Computed properties of PtIr5Al6 (Cmmm)

PtIr5Al6 was modelled from PtNi5Al6 (Cmmm) by replacing Ni by Ru, then replacing Ru by Ir.

The geometry is from r2SCAN (VASP, 450 eV cutoff) under symmetry constraints. Values from PBEsol (VASP) and the machine-learned potential PET-OMat-S follow a separate relaxation.

Computing times, on virtual CPUs of a shared Intel Xeon server
Method | k-points | One run
r2SCAN (VASP) | 8×8×6 | not given
r2SCAN (GPAW) | 8×8×6 | 10 min on 8 CPUs
PBEsol (VASP) | 8×8×6 | not given
MS0 (VASP) | 8×8×6 | not given
PET-OMat-S | n/a | under 1 s on 1 CPU
One run is the wall time to compute the 12-atom cell from scratch, at fixed geometry with those k-points, plus any analysis of its bands, orbitals and charges, which differs between methods.

The density of states is a broadened average over interpolated bands, and can be 20% or more from the value at the Fermi level itself.

The crystal is orthorhombic (Cmmm). Its primitive cell in fractional coordinates:
a, b, c = 6.523, 6.523, 6.407 Å; α, β, γ = 90°, 90°, 143.14°
Al 0.5 0.5 0.2444
Al 0.5 0.5 0.7556
Al 0.8322 0.1678 0.2469
Al 0.1678 0.8322 0.7531
Al 0.1678 0.8322 0.2469
Al 0.8322 0.1678 0.7531
Ir 0 0 0
Ir 0.6663 0.3337 0
Ir 0.3337 0.6663 0
Ir 0.6659 0.3341 0.5
Ir 0.3341 0.6659 0.5
Pt 0 0 0.5

Property | r2SCAN | PBEsol | PET-OMat-S
Formation energy (eV/atom) | −1.036 | −0.931 | −0.929
Volume per atom (Å³) | 13.63 | 13.58 | 13.91
Bulk modulus (GPa) | n/a | n/a | 217
Density of states within 0.4 eV of E_F (states/eV per atom) | 0.24 | 0.25 | n/a

It has no band gap in r2SCAN, and the states at the Fermi level are mainly Ir d.

At 0 K, PET-OMat-S finds no imaginary vibration at the zone centre.